Relaxed structures: NiO2

In NiO2, one O atom in 18 was replaced by B or As. All runs used one cell of 27 atoms, in which the atoms and the lattice relaxed.

B substituting for O in NiO2 (P-3m1), 1 in 18, spin-polarized, relaxed in r2SCAN+D3(BJ) (VASP):
{"group": "R3m", "cell": {"a": 8.415, "c": 13.228}, "sites": [["B", "3a", 0, 0, 0.097], ["Ni", "9b", 0.1054, 0.5527, 0.8816], ["Ni", "9b", 0.1099, 0.2198, 0.8917], ["Ni", "9b", 0.1106, 0.5553, 0.2216], ["O", "3a", 0, 0, 0.2822], ["O", "3a", 0, 0, 0.6248], ["O", "9b", 0.1864, 0.0932, 0.1185], ["O", "9b", 0.2143, 0.1071, 0.8239], ["O", "9b", 0.2176, 0.1088, 0.4824], ["O", "18c", 0.0017, 0.3286, 0.2894]]}

B substituting for O in NiO2 (P-3m1), 1 in 18, spin-polarized, relaxed in rev-vdW-DF2 (VASP):
{"group": "R3m", "cell": {"a": 8.506, "c": 13.18}, "sites": [["B", "3a", 0, 0, 0.0946], ["Ni", "9b", 0.106, 0.553, 0.8805], ["Ni", "9b", 0.1098, 0.2196, 0.8931], ["Ni", "9b", 0.1107, 0.5554, 0.2222], ["O", "3a", 0, 0, 0.2813], ["O", "3a", 0, 0, 0.6256], ["O", "9b", 0.1857, 0.0928, 0.1159], ["O", "9b", 0.2131, 0.1065, 0.8254], ["O", "9b", 0.217, 0.1085, 0.4824], ["O", "18c", 0.0011, 0.3276, 0.2899]]}

As substituting for O in NiO2 (P-3m1), 1 in 18, relaxed in r2SCAN+D3(BJ) (VASP) (doubtful: two programs disagree under rev-vdW-DF2):
{"group": "R3m", "cell": {"a": 8.445, "c": 12.983}, "sites": [["As", "3a", 0, 0, 0.0377], ["Ni", "9b", 0.109, 0.5545, 0.8822], ["Ni", "9b", 0.1111, 0.2221, 0.8956], ["Ni", "9b", 0.1111, 0.2222, 0.5558], ["O", "3a", 0, 0, 0.2844], ["O", "3a", 0, 0, 0.6262], ["O", "9b", 0.1991, 0.0996, 0.1243], ["O", "9b", 0.214, 0.107, 0.8258], ["O", "9b", 0.2191, 0.1095, 0.4824], ["O", "18c", 0.0039, 0.3289, 0.2922]]}

As substituting for O in NiO2 (P-3m1), 1 in 18, relaxed in rev-vdW-DF2 (VASP) (doubtful: two programs disagree under rev-vdW-DF2):
{"group": "R3m", "cell": {"a": 8.531, "c": 13.074}, "sites": [["As", "3a", 0, 0, 0.0366], ["Ni", "9b", 0.1095, 0.5548, 0.8822], ["Ni", "9b", 0.1109, 0.5554, 0.5618], ["Ni", "9b", 0.111, 0.5555, 0.2225], ["O", "3a", 0, 0, 0.2843], ["O", "3a", 0, 0, 0.6258], ["O", "9b", 0.2, 0.1, 0.1253], ["O", "9b", 0.2137, 0.1069, 0.8259], ["O", "9b", 0.2194, 0.1097, 0.4828], ["O", "18c", 0.0029, 0.3285, 0.2919]]}

As substituting for O in NiO2 (P-3m1), 1 in 18, relaxed in LDA (SIESTA):
{"group": "R3m", "cell": {"a": 8.388, "c": 12.425}, "sites": [["As", "3a", 0, 0, 0.0285], ["Ni", "9b", 0.1098, 0.5549, 0.8845], ["Ni", "9b", 0.1098, 0.5549, 0.5591], ["Ni", "9b", 0.1111, 0.5555, 0.222], ["O", "3a", 0, 0, 0.2906], ["O", "3a", 0, 0, 0.6287], ["O", "9b", 0.2023, 0.1011, 0.1279], ["O", "9b", 0.2154, 0.1077, 0.8204], ["O", "9b", 0.2203, 0.1102, 0.4799], ["O", "18c", 0.0019, 0.3297, 0.2951]]}
